Relaxed structures: DyCu3Ga2

In DyCu3Ga2, every Cu atom was replaced by Ag or Au. Each began in the structure of DyCu3Ga2, and the atoms and the lattice relaxed within its symmetry.

DyCu3Ga2 (P6/mmm), spin-polarized, relaxed in PBEsol (VASP):
{"group": "P6/mmm", "cell": {"a": 5.198, "c": 3.97}, "sites": [["Cu", "3g", 0, 0.5, 0.5], ["Dy", "1a", 0, 0, 0], ["Ga", "2c", "1/3", "2/3", 0]]}

DyCu3Ga2 (P6/mmm), spin-polarized, relaxed in r2SCAN (our DFT code):
{"group": "P6/mmm", "cell": {"a": 5.248, "c": 3.967}, "sites": [["Cu", "3g", 0, 0.5, 0.5], ["Dy", "1a", 0, 0, 0], ["Ga", "2c", "1/3", "2/3", 0]]}

DyAg3Ga2 (P6/mmm), spin-polarized, unstable to distortion according to a learned potential, relaxed in r2SCAN (our DFT code):
{"group": "P6/mmm", "cell": {"a": 5.627, "c": 4.3}, "sites": [["Ag", "3g", 0, 0.5, 0.5], ["Dy", "1a", 0, 0, 0], ["Ga", "2c", "1/3", "2/3", 0]]}

DyAu3Ga2 (P6/mmm), spin-polarized, unstable to distortion according to a learned potential, relaxed in r2SCAN (our DFT code):
{"group": "P6/mmm", "cell": {"a": 5.745, "c": 4.124}, "sites": [["Au", "3g", 0, 0.5, 0.5], ["Dy", "1a", 0, 0, 0], ["Ga", "2c", "1/3", "2/3", 0]]}

DyAg3Ga2 (P6/mmm), held on the lattice of DyCu3Ga2, spin-polarized, relaxed in PBEsol (VASP):
{"group": "P6/mmm", "cell": {"a": 5.197, "c": 3.97}, "sites": [["Ag", "3g", 0, 0.5, 0.5], ["Dy", "1a", 0, 0, 0], ["Ga", "2c", "1/3", "2/3", 0]]}

DyAg3Ga2 (P6/mmm), held on the lattice of DyCu3Ga2, spin-polarized, relaxed in r2SCAN (our DFT code):
{"group": "P6/mmm", "cell": {"a": 5.248, "c": 3.968}, "sites": [["Ag", "3g", 0, 0.5, 0.5], ["Dy", "1a", 0, 0, 0], ["Ga", "2c", "1/3", "2/3", 0]]}
